Relaxed structures: MgRh2PdB

One point defect at a time was put into MgRh2PdB: Pd-on-Rh antisite; B-on-Pd antisite. The perfect cell has 30 atoms. Its lattice was held, and the atoms relaxed.

A neutral Pd-on-Rh antisite in MgRh2PdB (P4/mmm), 30-atom cell, relaxed in r2SCAN:
{"group": "C2/m", "cell": {"a": 11.608, "b": 8.166, "c": 9.205, "beta": 108.96}, "sites": [["B", "2c", 0, 0, 0.5], ["B", "2d", 0, 0.5, 0.5], ["B", "4i", 0.1671, 0.5, 0.1669], ["B", "4i", 0.169, 0, 0.1692], ["Mg", "4f", 0.25, 0.25, 0.5], ["Mg", "8j", 0.0842, 0.2513, 0.8317], ["Pd", "2a", 0, 0, 0], ["Pd", "4i", 0.0826, 0.5, 0.3323], ["Pd", "4i", 0.0851, 0, 0.335], ["Pd", "4i", 0.2475, 0.5, 0.997], ["Rh", "2b", 0, 0.5, 0], ["Rh", "4h", 0, 0.2498, 0.5], ["Rh", "4i", 0.1654, 0, 0.6689], ["Rh", "4i", 0.1667, 0.5, 0.6649], ["Rh", "8j", 0.1663, 0.2498, 0.1662]]}

A neutral Pd-on-Rh antisite in MgRh2PdB (P4/mmm), 30-atom cell, relaxed in PBEsol:
{"group": "C2/m", "cell": {"a": 11.555, "b": 8.133, "c": 9.159, "beta": 108.91}, "sites": [["B", "2c", 0, 0, 0.5], ["B", "2d", 0, 0.5, 0.5], ["B", "4i", 0.167, 0.5, 0.1669], ["B", "4i", 0.1686, 0, 0.1688], ["Mg", "4f", 0.25, 0.25, 0.5], ["Mg", "8j", 0.0839, 0.2509, 0.832], ["Pd", "2a", 0, 0, 0], ["Pd", "4i", 0.0827, 0.5, 0.3325], ["Pd", "4i", 0.0851, 0, 0.335], ["Pd", "4i", 0.2477, 0.5, 0.9973], ["Rh", "2b", 0, 0.5, 0], ["Rh", "4h", 0, 0.2498, 0.5], ["Rh", "4i", 0.1657, 0, 0.6685], ["Rh", "4i", 0.1665, 0.5, 0.6654], ["Rh", "8j", 0.1665, 0.2499, 0.1664]]}

A neutral B-on-Pd antisite in MgRh2PdB (P4/mmm), 30-atom cell, relaxed in r2SCAN:
30
Lattice="-4.0828 4.0828 -4.1249 4.0828 4.0828 4.1249 4.0828 0 -8.2497" pbc="T T T"
Rh 2.001 4.078 -10.268
Pd 2.083 6.157 -8.406
Pd 2.015 2.004 -8.192
Mg -0.005 4.095 -8.206
Mg 3.994 4.065 -8.239
B 1.85 6.121 -6.333
Rh -0.039 2.069 -6.169
Rh -2.078 4.094 -6.208
Rh 2.017 4.09 -6.197
Rh 4.039 6.098 -6.202
Rh 4.108 2.037 -6.103
B 6.115 6.041 -6.146
B 2.04 2.031 -5.999
Pd 2.11 6.063 -4.155
Mg -0.038 4.034 -4.108
Mg 4.127 4.088 -4.084
Pd 2.111 2.17 -3.915
Rh -0.147 6.133 -2.322
Rh 0.009 2.042 -2.072
Rh 6.19 4.064 -2.061
B 1.901 6.055 -2.091
Rh 3.913 2.084 -1.78
Rh 2.007 3.989 -1.79
B 1.733 1.741 -0.919
B 2.676 2.802 0.006
Mg 4.368 4.351 -0.04
Pd 1.958 6.202 -0.004
B 1.759 1.74 0.962
Rh 2.074 3.965 1.795
Mg 4.054 4.092 4.093

A neutral B-on-Pd antisite in MgRh2PdB (P4/mmm), 30-atom cell, relaxed in PBEsol:
30
Lattice="-4.0665 4.0664 -4.1041 4.0665 4.0664 4.1041 4.0657 0 -8.2074" pbc="T T T"
Rh 1.988 4.06 -10.216
Pd 2.068 6.126 -8.367
Mg 3.98 4.044 -8.199
Mg -0.008 4.081 -8.163
Pd 2.008 1.997 -8.147
B 1.855 6.094 -6.301
Rh -2.068 4.078 -6.174
Rh 2.005 4.069 -6.16
Rh 4.019 6.072 -6.167
Rh 4.091 2.027 -6.076
Rh -0.043 2.06 -6.145
B 6.091 6.021 -6.114
B 2.03 2.021 -5.971
Mg -0.043 4.019 -4.084
Mg 4.103 4.069 -4.061
Pd 2.08 6.044 -4.137
Pd 2.099 2.155 -3.894
Rh -0.148 6.109 -2.299
Rh 0.011 2.034 -2.058
Rh 6.163 4.048 -2.054
B 1.899 6.036 -2.08
Rh 3.897 2.074 -1.78
Rh 2.002 3.971 -1.794
B 1.74 1.748 -0.92
B 2.679 2.798 0.009
Mg 4.348 4.337 -0.039
Pd 1.952 6.157 -0.003
B 1.763 1.746 0.964
Rh 2.06 3.949 1.802
Mg 4.041 4.072 4.067
